Relaxed structures: MoWSe4

The amount of Cr in MoWSe4 was varied, by putting it in place of one W atom in cells of 36 and 24 atoms. In each cell the atoms and the lattice relaxed.

Cr substituting for W in MoWSe4 (P-3m1), 16.7% Cr, relaxed in rev-vdW-DF2 (VASP) (doubtful):
{"group": "P31m", "cell": {"a": 5.71, "c": 26.059}, "sites": [["Cr", "1a", 0, 0, 0.8746], ["Mo", "1a", 0, 0, 0.3754], ["Mo", "2b", "1/3", "2/3", 0.3754], ["Mo", "3c", 0, 0.3336, 0.6256], ["Se", "1a", 0, 0, 0.0597], ["Se", "1a", 0, 0, 0.1893], ["Se", "1a", 0, 0, 0.5611], ["Se", "1a", 0, 0, 0.6898], ["Se", "2b", "1/3", "2/3", 0.0595], ["Se", "2b", "1/3", "2/3", 0.1893], ["Se", "2b", "1/3", "2/3", 0.5611], ["Se", "2b", "1/3", "2/3", 0.6901], ["Se", "3c", 0, 0.3221, 0.9374], ["Se", "3c", 0, 0.3221, 0.8117], ["Se", "3c", 0, 0.3333, 0.4399], ["Se", "3c", 0, 0.3334, 0.311], ["W", "2b", "1/3", "2/3", 0.8746], ["W", "3c", 0, 0.3335, 0.1244]]}

Cr substituting for W in MoWSe4 (P-3m1), 25% Cr, relaxed in rev-vdW-DF2 (VASP) (doubtful):
24
Lattice="3.2913 0 0 -1.6456 2.8503 0 0 0 52.0602" pbc="T T T"
Se 0 1.9 1.6
W 1.646 0.95 3.292
Se 0 1.9 4.983
Se 1.646 0.95 8.154
Mo 0 1.9 9.835
Se 1.646 0.95 11.516
Se 0 1.9 14.687
Mo 1.646 0.95 16.368
Se 0 1.9 18.05
Se 1.646 0.95 21.227
Cr 0 1.9 22.773
Se 1.646 0.95 24.318
Se 0 1.9 27.496
W 1.646 0.95 29.188
Se 0 1.9 30.88
Se 1.646 0.95 34.049
Mo 0 1.9 35.73
Se 1.646 0.95 37.411
Se 0 1.9 40.576
Mo 1.646 0.95 42.258
Se 0 1.9 43.939
Se 1.646 0.95 47.106
W 0 1.9 48.798
Se 1.646 0.95 50.489
